Monoclinic SnPbPBr from first principles

SnPbPBr was built from Pb2PBr (R-3m; itself made from PbSe by substitution) by making a 2 + 2 superlattice of Pb and Sn (10-10) planes (on the ordered crystal's own axes).

How was it computed?
PBEsol: plane-wave DFT (Quantum ESPRESSO), gave the structure
PET-OMAD-S: machine-learned potential, relaxed for itself
PW91: plane-wave DFT (VASP), relaxed for itself

Computing times, on virtual CPUs of a shared server
Method | k-points | One run
PBEsol (Quantum ESPRESSO) | 6×3×2 | 7.2 min on 16 CPUs
PW91 (VASP) | 6×3×2 | not given
PET-OMAD-S | n/a | under 1 s on 1 CPU
One run is the wall time to compute the 16-atom cell from scratch, at fixed geometry with those k-points, plus any analysis of its bands, orbitals and charges, which differs between methods.

The formation energy's elemental references include the Br2 molecule and orthorhombic P.

Where are the atoms?
The crystal is monoclinic (P21/m). Its primitive cell in POSCAR format:
SnPbPBr
1.0
-4.1514 0 0
0 -7.3036 -4.7897
0 -7.33 9.6204
P Br Sn Pb
4 4 4 4
Direct
0 0.9907 0.5015
0 0.508 0.9984
0.5 0.2593 0.2485
0.5 0.742 0.7516
0 0.0005 0.0006
0 0.4985 0.499
0.5 0.2495 0.7494
0.5 0.7515 0.251
0 0.4695 0.2322
0.5 0.7165 0.9833
0 0.5335 0.7667
0.5 0.7805 0.5178
0 0.9722 0.7378
0.5 0.2243 0.4857
0 0.0257 0.2643
0.5 0.2778 0.0122

Sn has 3 Br at 3.24 to 3.27 and 3 P at 2.76 to 2.82 Å.

What does the calculation predict?
Property | PBEsol | PET-OMAD-S | PW91
Formation energy (eV/atom) | −0.371 | −0.358 | −0.364
Volume per atom (Å³) | 27.34 | 27.44 | 29.15
Bulk modulus (GPa) | n/a | 41 | n/a

It has no band gap in PBEsol.

What is known of its stability?
At 0 K, PET-OMAD-S finds no imaginary vibration in a supercell of 32 atoms.